Crystal record: PbSnS3 (C2/m)

This crystal was modelled from BaHfS3 (C2/m) by replacing Hf by Sn, then replacing Ba by Pb.

The geometry is from HSE06 (our DFT code, 420 eV cutoff) under symmetry constraints. Values from r2SCAN (our DFT code) and the machine-learned potential SevenNet-l3i5 follow a separate relaxation.

Computing times, on virtual CPUs of a shared AMD EPYC server
Method | k-points | One run
HSE06 (our DFT code) | 3×3×3 | 62 s on 1 CPU
r2SCAN (our DFT code) | 5×5×4 | 80 s on 1 CPU
GLLB-SC (GPAW) | 5×5×4 | not given
HSEsol (our DFT code) | 3×3×3 | 76 s on 1 CPU
SevenNet-l3i5 | n/a | under 1 s on 1 CPU
One run is the wall time to compute the 10-atom cell from scratch, at fixed geometry with those k-points, plus any analysis of its bands, orbitals and charges, which differs between methods. Semilocal runs correct the energies, forces and stresses of HSE06 (our DFT code) and HSEsol (our DFT code) for a coarse k-mesh, and a single run's time leaves them out.

A machine-learned potential finds that this structure, once disturbed, distorts and gains at least 30 meV per atom. Spin-orbit coupling is left out of the properties listed below, though the crystal holds Pb. The formation energy's elemental references include the S8 molecule. The HSE06 k-mesh is coarse, which can put its gap about 0.05 eV off.

The crystal is monoclinic (C2/m). Its primitive cell in fractional coordinates:
a, b, c = 6.86, 6.86, 6.526 Å; α, β, γ = 102.53°, 102.53°, 61.26°
S 0.1686 0.1686 0.846
S 0.8314 0.8314 0.154
S 0.8593 0.3373 0.3081
S 0.1407 0.6627 0.6919
S 0.6627 0.1407 0.6919
S 0.3373 0.8593 0.3081
Pb 0.2907 0.2907 0.3135
Pb 0.7093 0.7093 0.6865
Sn 0 0 0
Sn 0 0 0.5

Property | Method and value
Band gap (eV) | HSE06 gives 1.40, r2SCAN gives 0.82
Formation energy (eV/atom) | HSE06 gives −0.373, r2SCAN gives −0.468, SevenNet-l3i5 gives −0.335
Volume per atom (Å³) | HSE06 gives 26.06, r2SCAN gives 25.76, SevenNet-l3i5 gives 26.44
Harmonic-mean electron mass (m_e) | r2SCAN gives 0.351

In HSE06 the gap is indirect. Local-orbital vdW-DF-cx in the program SIESTA disagrees on the band gap, giving 0.00 eV. PBEsol in our DFT code disagrees on the band gap, giving 0.23 eV. rMGGAC in the program VASP has no result, as it failed a test of convergence.

A sample of this composition has been made, with a cell that fits Pnma (quoted by Paar et al., 2000).

At 0 K, HSE06 finds it unstable, with imaginary vibration at the zone centre (down to 39i cm⁻¹).